Relaxed structures: NiAu5

The outermost plane of Au on both faces of a (100) film of NiAu5 was replaced by Cu, Zn or Ag. The film has 18 atoms in its cell. They relaxed, at the in-plane lattice that an earlier step gave it.

A (100) film of NiAu5, about 13 Å thick ({100} on the underlying tetragonal axes), relaxed in PBEsol:
18
Lattice="7.5345 0 0 0 2.9122 0 0 0 24.6719" pbc="T T F"
Au 3.2 0 6.609
Au 0.317 0 6.672
Au 5.552 1.456 7.514
Ni 1.782 1.456 8.26
Au 3.775 0 9.318
Au 7.396 0 9.439
Au 1.963 1.456 10.9
Au 5.469 1.456 10.953
Ni 3.72 0 12.336
Au 7.487 0 12.336
Au 1.971 1.456 13.719
Au 5.477 1.456 13.772
Au 0.044 0 15.233
Au 3.665 0 15.353
Ni 5.658 1.456 16.412
Au 1.889 1.456 17.158
Au 7.124 0 18
Au 4.24 0 18.062

A (100) film of NiAu5, about 13 Å thick ({100} on the underlying tetragonal axes), relaxed in r2SCAN:
18
Lattice="7.5345 0 0 0 2.9122 0 0 0 24.6719" pbc="T T F"
Au 3.081 0 6.457
Au 0.246 0 6.595
Au 5.451 1.456 7.223
Ni 1.744 1.456 8.193
Au 3.791 0 9.184
Au 7.391 0 9.409
Au 2.006 1.456 10.868
Au 5.44 1.456 10.928
Ni 3.72 0 12.336
Au 7.487 0 12.336
Au 2.001 1.456 13.743
Au 5.434 1.456 13.804
Au 0.049 0 15.263
Au 3.65 0 15.488
Ni 5.697 1.456 16.478
Au 1.989 1.456 17.449
Au 7.194 0 18.077
Au 4.36 0 18.215

A (100) film of NiAu5, about 13 Å thick ({100} on the underlying tetragonal axes), with Cu for the outermost Au, relaxed in PBEsol:
18
Lattice="7.5345 0 0 0 2.9122 0 0 0 24.4539" pbc="T T F"
Cu 0.24 0 6.846
Cu 3.286 0 6.767
Au 5.561 1.456 7.391
Ni 1.79 1.456 8.08
Au 3.762 0 9.218
Au 7.425 0 9.339
Au 1.962 1.456 10.791
Au 5.474 1.456 10.841
Ni 3.72 0 12.227
Au 7.487 0 12.227
Au 1.966 1.456 13.613
Au 5.478 1.456 13.663
Au 0.015 0 15.115
Au 3.679 0 15.236
Ni 5.65 1.456 16.374
Au 1.88 1.456 17.063
Cu 7.2 0 17.608
Cu 4.154 0 17.687

A (100) film of NiAu5, about 13 Å thick ({100} on the underlying tetragonal axes), with Cu for the outermost Au, relaxed in r2SCAN:
18
Lattice="7.5345 0 0 0 2.9122 0 0 0 24.4539" pbc="T T F"
Cu 3.162 0 6.631
Cu 0.19 0 6.772
Au 5.477 1.456 7.093
Ni 1.743 1.456 8.011
Au 3.777 0 9.075
Au 7.413 0 9.296
Au 2.005 1.456 10.759
Au 5.442 1.456 10.815
Ni 3.72 0 12.227
Au 7.487 0 12.227
Au 1.998 1.456 13.639
Au 5.436 1.456 13.695
Au 0.027 0 15.158
Au 3.663 0 15.379
Ni 5.698 1.456 16.442
Au 1.963 1.456 17.361
Cu 7.251 0 17.681
Cu 4.279 0 17.823

A (100) film of NiAu5, about 13 Å thick ({100} on the underlying tetragonal axes), with Zn for the outermost Au, relaxed in PBEsol:
18
Lattice="7.5345 0 0 0 2.9122 0 0 0 24.4539" pbc="T T F"
Zn 3.291 0 6.725
Zn 0.199 0 6.817
Au 5.534 1.456 7.276
Ni 1.786 1.456 8.016
Au 3.778 0 9.228
Au 7.424 0 9.36
Au 1.967 1.456 10.775
Au 5.477 1.456 10.858
Ni 3.72 0 12.227
Au 7.487 0 12.227
Au 1.963 1.456 13.596
Au 5.473 1.456 13.678
Au 0.016 0 15.094
Au 3.663 0 15.226
Ni 5.654 1.456 16.438
Au 1.907 1.456 17.178
Zn 7.241 0 17.637
Zn 4.149 0 17.729

A (100) film of NiAu5, about 13 Å thick ({100} on the underlying tetragonal axes), with Ag for the outermost Au, relaxed in PBEsol:
18
Lattice="7.5345 0 0 0 2.9122 0 0 0 24.4539" pbc="T T F"
Ag 0.316 0 6.546
Ag 3.258 0 6.498
Au 5.581 1.456 7.505
Ni 1.793 1.456 8.164
Au 3.747 0 9.205
Au 7.427 0 9.309
Au 1.961 1.456 10.812
Au 5.474 1.456 10.825
Ni 3.72 0 12.227
Au 7.487 0 12.227
Au 1.967 1.456 13.629
Au 5.479 1.456 13.642
Au 0.014 0 15.145
Au 3.694 0 15.249
Ni 5.647 1.456 16.29
Au 1.86 1.456 16.949
Ag 7.125 0 17.908
Ag 4.183 0 17.956

A (100) film of NiAu5, about 13 Å thick ({100} on the underlying tetragonal axes), with Ag for the outermost Au, relaxed in r2SCAN:
18
Lattice="7.5345 0 0 0 2.9122 0 0 0 24.4539" pbc="T T F"
Ag 0.324 0 6.425
Ag 3.212 0 6.362
Au 5.563 1.456 7.307
Ni 1.78 1.456 8.102
Au 3.763 0 9.095
Au 7.409 0 9.238
Au 1.985 1.456 10.777
Au 5.454 1.456 10.807
Ni 3.72 0 12.227
Au 7.487 0 12.227
Au 1.986 1.456 13.647
Au 5.455 1.456 13.677
Au 0.032 0 15.216
Au 3.677 0 15.359
Ni 5.661 1.456 16.352
Au 1.877 1.456 17.147
Ag 7.116 0 18.029
Ag 4.228 0 18.092
